Relaxed structures: BaCaTi2O6

Shear strain was applied to BaCaTi2O6 between [110] and [001]. The strain is the decrease of the right angle between them, in hundredths of a radian. Only the atoms relaxed in the strained cells.

BaCaTi2O6 (P4/mmm), +1.8% shear strain between [110] and [001], relaxed in PBE:
{"group": "C2/m", "cell": {"a": 5.591, "b": 5.591, "c": 7.893, "beta": 91.03}, "sites": [["Ba", "2b", 0, 0.5, 0], ["Ca", "2d", 0, 0.5, 0.5], ["O", "2a", 0, 0, 0], ["O", "2c", 0, 0, 0.5], ["O", "8j", 0.2462, 0.2492, 0.2636], ["Ti", "4i", 0.0128, 0, 0.2582]]}

BaCaTi2O6 (P4/mmm), +3.6% shear strain between [110] and [001], relaxed in PBE:
{"group": "C2/m", "cell": {"a": 5.592, "b": 5.591, "c": 7.894, "beta": 92.06}, "sites": [["Ba", "2b", 0, 0.5, 0], ["Ca", "2d", 0, 0.5, 0.5], ["O", "2a", 0, 0, 0], ["O", "2c", 0, 0, 0.5], ["O", "8j", 0.248, 0.2482, 0.2638], ["Ti", "4i", 0.0147, 0, 0.2583]]}

BaCaTi2O6 (P4/mmm), +5.4% shear strain between [110] and [001], relaxed in PBE:
{"group": "C2/m", "cell": {"a": 5.593, "b": 5.591, "c": 7.896, "beta": 93.09}, "sites": [["Ba", "2b", 0, 0.5, 0], ["Ca", "2d", 0, 0.5, 0.5], ["O", "2a", 0, 0, 0], ["O", "2c", 0, 0, 0.5], ["O", "8j", 0.249, 0.2473, 0.264], ["Ti", "4i", 0.0174, 0, 0.2584]]}
